Relaxed structures: Si5GeN8

One point defect at a time was put into Si5GeN8: N vacancy (site 5 of 8); Si vacancy (site 5 of 5). The perfect cell has 28 atoms. Its lattice was held, and the atoms relaxed.

A neutral N vacancy (site 5 of 8) in Si5GeN8 (Pm), 28-atom cell, spin-polarized, relaxed in PBE (VASP):
27
Lattice="0 0 5.9099 7.7179 0.0074 0 -3.8525 6.7148 0" pbc="T T T"
Si 5.237 1.207 0.739
Si 2.234 1.579 0.739
N -1.033 2.208 0.739
N 3.817 2.284 0.739
Si 3.877 4.058 0.739
N -1.417 6.59 0.739
N 5.31 0.199 2.197
N 1.404 2.019 2.218
Si -0.203 2.704 2.213
N 0.088 4.423 2.2
N 4.797 4.492 2.192
Si 1.701 5.131 2.212
Ge -1.393 5.537 2.211
Si 5.275 1.157 3.694
Si 2.262 1.59 3.694
N -1.03 2.215 3.694
N 3.883 2.229 3.694
Si 4.052 3.973 3.694
N 2.483 4.7 3.694
N -1.413 6.587 3.694
N 5.31 0.199 5.191
N 1.404 2.019 5.17
Si -0.203 2.704 5.174
N 0.088 4.423 5.187
N 4.797 4.492 5.195
Si 1.701 5.131 5.176
Ge -1.393 5.537 5.176

A neutral Si vacancy (site 5 of 5) in Si5GeN8 (Pm), 28-atom cell, spin-polarized, relaxed in PBE (VASP):
27
Lattice="0 0 5.9099 7.7179 0.0074 0 -3.8525 6.7148 0" pbc="T T T"
Si 2.176 1.549 0.739
N -1.011 2.368 0.739
N 3.674 2.373 0.739
Si 4.081 4.03 0.739
N 2.506 4.801 0.739
N -1.444 6.57 0.739
N 1.374 1.97 2.231
Si -0.215 2.705 2.214
N 0.09 4.421 2.227
N 4.869 4.45 2.224
Si 1.656 5.182 2.239
Ge -1.358 5.54 2.221
N 5.295 0.14 2.381
Si 5.289 1.211 3.694
Si 2.239 1.567 3.694
N 3.857 2.229 3.694
N -1.037 2.263 3.694
Si 4.078 3.959 3.694
N 2.485 4.622 3.694
N -1.46 6.575 3.694
N 5.295 0.14 5.006
Si 1.656 5.182 5.149
N 1.374 1.97 5.156
Si -0.215 2.705 5.173
N 0.09 4.421 5.16
N 4.869 4.45 5.163
Ge -1.358 5.54 5.166
